Relaxed structures: Sc5In3N8

In Sc5In3N8, every In atom was replaced by Al or Ga. Each began in the structure of Sc5In3N8, and the atoms and the lattice relaxed within its symmetry.

Sc5In3N8 (Pmmm), relaxed in PBEsol (our DFT code):
{"group": "Pmmm", "cell": {"a": 3.209, "b": 6.396, "c": 9.128}, "sites": [["In", "1b", 0.5, 0, 0], ["In", "1f", 0.5, 0.5, 0], ["In", "1h", 0.5, 0.5, 0.5], ["N", "2m", 0, 0.2483, 0], ["N", "2n", 0, 0.2398, 0.5], ["N", "2s", 0.5, 0, 0.2581], ["N", "2t", 0.5, 0.5, 0.2505], ["Sc", "1d", 0.5, 0, 0.5], ["Sc", "4u", 0, 0.2491, 0.2524]]}

Sc5In3N8 (Pmmm), relaxed in OFR2 (VASP):
{"group": "Pmmm", "cell": {"a": 3.22, "b": 6.42, "c": 9.15}, "sites": [["In", "1b", 0.5, 0, 0], ["In", "1f", 0.5, 0.5, 0], ["In", "1h", 0.5, 0.5, 0.5], ["N", "2m", 0, 0.2485, 0], ["N", "2n", 0, 0.2404, 0.5], ["N", "2s", 0.5, 0, 0.2575], ["N", "2t", 0.5, 0.5, 0.2504], ["Sc", "1d", 0.5, 0, 0.5], ["Sc", "4u", 0, 0.2492, 0.252]]}

Sc5In3N8 (Pmmm), relaxed in r2SCAN0 (our DFT code):
{"group": "Pmmm", "cell": {"a": 3.208, "b": 6.4, "c": 9.108}, "sites": [["In", "1b", 0.5, 0, 0], ["In", "1f", 0.5, 0.5, 0], ["In", "1h", 0.5, 0.5, 0.5], ["N", "2m", 0, 0.2487, 0], ["N", "2n", 0, 0.2421, 0.5], ["N", "2s", 0.5, 0, 0.2562], ["N", "2t", 0.5, 0.5, 0.2503], ["Sc", "1d", 0.5, 0, 0.5], ["Sc", "4u", 0, 0.2494, 0.2515]]}

Sc5Al3N8 (Pmmm), relaxed in PBEsol (our DFT code):
{"group": "Pmmm", "cell": {"a": 3.066, "b": 6.124, "c": 8.707}, "sites": [["Al", "1b", 0.5, 0, 0], ["Al", "1f", 0.5, 0.5, 0], ["Al", "1h", 0.5, 0.5, 0.5], ["N", "2m", 0, 0.2498, 0], ["N", "2n", 0, 0.2656, 0.5], ["N", "2s", 0.5, 0, 0.2425], ["N", "2t", 0.5, 0.5, 0.2421], ["Sc", "1d", 0.5, 0, 0.5], ["Sc", "4u", 0, 0.2526, 0.2449]]}

Sc5Al3N8 (Pmmm), relaxed in r2SCAN (our DFT code):
{"group": "Pmmm", "cell": {"a": 3.079, "b": 6.153, "c": 8.738}, "sites": [["Al", "1b", 0.5, 0, 0], ["Al", "1f", 0.5, 0.5, 0], ["Al", "1h", 0.5, 0.5, 0.5], ["N", "2m", 0, 0.25, 0], ["N", "2n", 0, 0.2668, 0.5], ["N", "2s", 0.5, 0, 0.2413], ["N", "2t", 0.5, 0.5, 0.241], ["Sc", "1d", 0.5, 0, 0.5], ["Sc", "4u", 0, 0.2529, 0.2442]]}

Sc5Al3N8 (Pmmm), relaxed in OFR2 (VASP):
{"group": "Pmmm", "cell": {"a": 3.077, "b": 6.145, "c": 8.729}, "sites": [["Al", "1b", 0.5, 0, 0], ["Al", "1f", 0.5, 0.5, 0], ["Al", "1h", 0.5, 0.5, 0.5], ["N", "2m", 0, 0.25, 0], ["N", "2n", 0, 0.2662, 0.5], ["N", "2s", 0.5, 0, 0.242], ["N", "2t", 0.5, 0.5, 0.2418], ["Sc", "1d", 0.5, 0, 0.5], ["Sc", "4u", 0, 0.2528, 0.2446]]}

Sc5Al3N8 (Pmmm), relaxed in r2SCAN0 (our DFT code):
{"group": "Pmmm", "cell": {"a": 3.067, "b": 6.131, "c": 8.697}, "sites": [["Al", "1b", 0.5, 0, 0], ["Al", "1f", 0.5, 0.5, 0], ["Al", "1h", 0.5, 0.5, 0.5], ["N", "2m", 0, 0.2502, 0], ["N", "2n", 0, 0.2664, 0.5], ["N", "2s", 0.5, 0, 0.2413], ["N", "2t", 0.5, 0.5, 0.2412], ["Sc", "1d", 0.5, 0, 0.5], ["Sc", "4u", 0, 0.253, 0.2439]]}

Sc5Ga3N8 (Pmmm), relaxed in PBEsol (our DFT code):
{"group": "Pmmm", "cell": {"a": 3.103, "b": 6.176, "c": 8.854}, "sites": [["Ga", "1b", 0.5, 0, 0], ["Ga", "1f", 0.5, 0.5, 0], ["Ga", "1h", 0.5, 0.5, 0.5], ["N", "2m", 0, 0.2445, 0], ["N", "2n", 0, 0.2604, 0.5], ["N", "2s", 0.5, 0, 0.2511], ["N", "2t", 0.5, 0.5, 0.2405], ["Sc", "1d", 0.5, 0, 0.5], ["Sc", "4u", 0, 0.2519, 0.2451]]}

Sc5Ga3N8 (Pmmm), relaxed in r2SCAN (our DFT code):
{"group": "Pmmm", "cell": {"a": 3.116, "b": 6.208, "c": 8.884}, "sites": [["Ga", "1b", 0.5, 0, 0], ["Ga", "1f", 0.5, 0.5, 0], ["Ga", "1h", 0.5, 0.5, 0.5], ["N", "2m", 0, 0.2443, 0], ["N", "2n", 0, 0.2618, 0.5], ["N", "2s", 0.5, 0, 0.2502], ["N", "2t", 0.5, 0.5, 0.2394], ["Sc", "1d", 0.5, 0, 0.5], ["Sc", "4u", 0, 0.2521, 0.2445]]}

Sc5Ga3N8 (Pmmm), relaxed in OFR2 (VASP):
{"group": "Pmmm", "cell": {"a": 3.114, "b": 6.2, "c": 8.879}, "sites": [["Ga", "1b", 0.5, 0, 0], ["Ga", "1f", 0.5, 0.5, 0], ["Ga", "1h", 0.5, 0.5, 0.5], ["N", "2m", 0, 0.2437, 0], ["N", "2n", 0, 0.2616, 0.5], ["N", "2s", 0.5, 0, 0.2511], ["N", "2t", 0.5, 0.5, 0.2396], ["Sc", "1d", 0.5, 0, 0.5], ["Sc", "4u", 0, 0.2519, 0.2447]]}

Sc5Ga3N8 (Pmmm), relaxed in r2SCAN0 (our DFT code):
{"group": "Pmmm", "cell": {"a": 3.102, "b": 6.182, "c": 8.824}, "sites": [["Ga", "1b", 0.5, 0, 0], ["Ga", "1f", 0.5, 0.5, 0], ["Ga", "1h", 0.5, 0.5, 0.5], ["N", "2m", 0, 0.2454, 0], ["N", "2n", 0, 0.262, 0.5], ["N", "2s", 0.5, 0, 0.2488], ["N", "2t", 0.5, 0.5, 0.2399], ["Sc", "1d", 0.5, 0, 0.5], ["Sc", "4u", 0, 0.2523, 0.2442]]}

Sc5Ga3N8 (Pmmm), held on the lattice of Sc5In3N8, relaxed in HSE06 (our DFT code):
{"group": "Pmmm", "cell": {"a": 3.216, "b": 6.415, "c": 9.134}, "sites": [["Ga", "1b", 0.5, 0, 0], ["Ga", "1f", 0.5, 0.5, 0], ["Ga", "1h", 0.5, 0.5, 0.5], ["N", "2m", 0, 0.2326, 0], ["N", "2n", 0, 0.267, 0.5], ["N", "2s", 0.5, 0, 0.2549], ["N", "2t", 0.5, 0.5, 0.2276], ["Sc", "1d", 0.5, 0, 0.5], ["Sc", "4u", 0, 0.2506, 0.2405]]}

Sc5Ga3N8 (Pmmm), held on the lattice of Sc5In3N8, relaxed in PBEsol (our DFT code):
{"group": "Pmmm", "cell": {"a": 3.209, "b": 6.396, "c": 9.127}, "sites": [["Ga", "1b", 0.5, 0, 0], ["Ga", "1f", 0.5, 0.5, 0], ["Ga", "1h", 0.5, 0.5, 0.5], ["N", "2m", 0, 0.2341, 0], ["N", "2n", 0, 0.2646, 0.5], ["N", "2s", 0.5, 0, 0.2555], ["N", "2t", 0.5, 0.5, 0.2304], ["Sc", "1d", 0.5, 0, 0.5], ["Sc", "4u", 0, 0.2506, 0.2419]]}

Sc5Ga3N8 (Pmmm), held on the lattice of Sc5In3N8, relaxed in r2SCAN (our DFT code):
{"group": "Pmmm", "cell": {"a": 3.224, "b": 6.43, "c": 9.164}, "sites": [["Ga", "1b", 0.5, 0, 0], ["Ga", "1f", 0.5, 0.5, 0], ["Ga", "1h", 0.5, 0.5, 0.5], ["N", "2m", 0, 0.2318, 0], ["N", "2n", 0, 0.2671, 0.5], ["N", "2s", 0.5, 0, 0.2552], ["N", "2t", 0.5, 0.5, 0.227], ["Sc", "1d", 0.5, 0, 0.5], ["Sc", "4u", 0, 0.2505, 0.2405]]}

Sc5Ga3N8 (Pmmm), held on the lattice of Sc5In3N8, relaxed in OFR2 (VASP):
{"group": "Pmmm", "cell": {"a": 3.22, "b": 6.42, "c": 9.15}, "sites": [["Ga", "1b", 0.5, 0, 0], ["Ga", "1f", 0.5, 0.5, 0], ["Ga", "1h", 0.5, 0.5, 0.5], ["N", "2m", 0, 0.2327, 0], ["N", "2n", 0, 0.2659, 0.5], ["N", "2s", 0.5, 0, 0.2556], ["N", "2t", 0.5, 0.5, 0.229], ["Sc", "1d", 0.5, 0, 0.5], ["Sc", "4u", 0, 0.2505, 0.2413]]}

Sc5Ga3N8 (Pmmm), held on the lattice of Sc5In3N8, relaxed in r2SCAN0 (our DFT code):
{"group": "Pmmm", "cell": {"a": 3.208, "b": 6.4, "c": 9.109}, "sites": [["Ga", "1b", 0.5, 0, 0], ["Ga", "1f", 0.5, 0.5, 0], ["Ga", "1h", 0.5, 0.5, 0.5], ["N", "2m", 0, 0.2325, 0], ["N", "2n", 0, 0.268, 0.5], ["N", "2s", 0.5, 0, 0.2541], ["N", "2t", 0.5, 0.5, 0.2269], ["Sc", "1d", 0.5, 0, 0.5], ["Sc", "4u", 0, 0.2507, 0.2401]]}
